Relaxed structures: NaGeP

One point defect at a time was put into NaGeP: P vacancy; Na interstitial. The perfect cell has 48 atoms. Its lattice was held, and the atoms relaxed.

A neutral P vacancy in NaGeP (R3m), 48-atom cell, spin-polarized, relaxed in r2SCAN:
{"group": "R3m", "cell": {"a": 14.546, "c": 17.011}, "sites": [["Ge", "3a", 0, 0, 0.1953], ["Ge", "9b", 0.0781, 0.1563, 0.8591], ["Ge", "9b", 0.1661, 0.083, 0.5284], ["Ge", "9b", 0.1676, 0.3353, 0.5271], ["Ge", "18c", 0.0835, 0.4146, 0.8614], ["Na", "3a", 0, 0, 0.9991], ["Na", "9b", 0.0005, 0.5002, 0.9994], ["Na", "9b", 0.0861, 0.1721, 0.6648], ["Na", "9b", 0.1675, 0.0838, 0.3338], ["Na", "18c", 0.0007, 0.2502, 0.9999], ["P", "9b", 0.0835, 0.167, 0.4598], ["P", "9b", 0.1668, 0.3335, 0.1271], ["P", "9b", 0.1669, 0.0834, 0.1261], ["P", "18c", 0.0006, 0.2463, 0.792]]}

A neutral P vacancy in NaGeP (R3m), 48-atom cell, spin-polarized, relaxed in PBEsol:
{"group": "R3m", "cell": {"a": 14.442, "c": 17.098}, "sites": [["Ge", "3a", 0, 0, 0.1959], ["Ge", "9b", 0.0754, 0.1508, 0.8583], ["Ge", "9b", 0.1661, 0.083, 0.5284], ["Ge", "9b", 0.1676, 0.3353, 0.5271], ["Ge", "18c", 0.0834, 0.4138, 0.8617], ["Na", "3a", 0, 0, 0.0014], ["Na", "9b", 0.0003, 0.5002, 0.9995], ["Na", "9b", 0.0856, 0.1711, 0.6646], ["Na", "9b", 0.1678, 0.0839, 0.3341], ["Na", "18c", 0.0004, 0.2498, 0.9999], ["P", "9b", 0.0001, 0.5001, 0.7936], ["P", "9b", 0.0835, 0.167, 0.4594], ["P", "9b", 0.1669, 0.0834, 0.1261], ["P", "18c", 0.0007, 0.2454, 0.7916]]}

A neutral Na interstitial in NaGeP (R3m), 48-atom cell, relaxed in r2SCAN (doubtful: the result may have an error that comes from the set-up or the analysis):
{"group": "R3m", "cell": {"a": 14.546, "c": 17.011}, "sites": [["Ge", "3a", 0, 0, 0.9437], ["Ge", "9b", 0.0834, 0.1668, 0.6082], ["Ge", "9b", 0.1673, 0.0837, 0.2764], ["Ge", "9b", 0.1685, 0.3371, 0.2752], ["Ge", "18c", 0.0817, 0.4139, 0.6092], ["Na", "3a", 0, 0, 0.1136], ["Na", "3a", 0, 0, 0.748], ["Na", "9b", 0.0005, 0.5002, 0.7466], ["Na", "9b", 0.0827, 0.1654, 0.4134], ["Na", "9b", 0.2089, 0.1044, 0.0747], ["Na", "18c", 0.0892, 0.4168, 0.4149], ["P", "3a", 0, 0, 0.5396], ["P", "9b", 0.0021, 0.501, 0.5425], ["P", "9b", 0.0851, 0.1701, 0.2081], ["P", "9b", 0.1667, 0.0833, 0.8756], ["P", "18c", 0.0003, 0.2496, 0.5385]]}

A neutral Na interstitial in NaGeP (R3m), 48-atom cell, relaxed in PBEsol (doubtful: the result may have an error that comes from the set-up or the analysis):
{"group": "R3m", "cell": {"a": 14.442, "c": 17.098}, "sites": [["Ge", "3a", 0, 0, 0.6992], ["Ge", "9b", 0.0835, 0.1669, 0.3635], ["Ge", "9b", 0.1671, 0.0835, 0.0314], ["Ge", "9b", 0.1687, 0.3374, 0.0305], ["Ge", "18c", 0.0815, 0.4135, 0.3645], ["Na", "3a", 0, 0, 0.5034], ["Na", "3a", 0, 0, 0.8675], ["Na", "9b", 0.0009, 0.5004, 0.5018], ["Na", "9b", 0.0826, 0.1651, 0.1685], ["Na", "9b", 0.211, 0.1055, 0.83], ["Na", "18c", 0.0898, 0.4169, 0.1703], ["P", "3a", 0, 0, 0.2946], ["P", "9b", 0.0022, 0.5011, 0.2975], ["P", "9b", 0.0852, 0.1704, 0.9629], ["P", "9b", 0.1667, 0.0834, 0.6307], ["P", "18c", 0.0002, 0.2495, 0.2931]]}
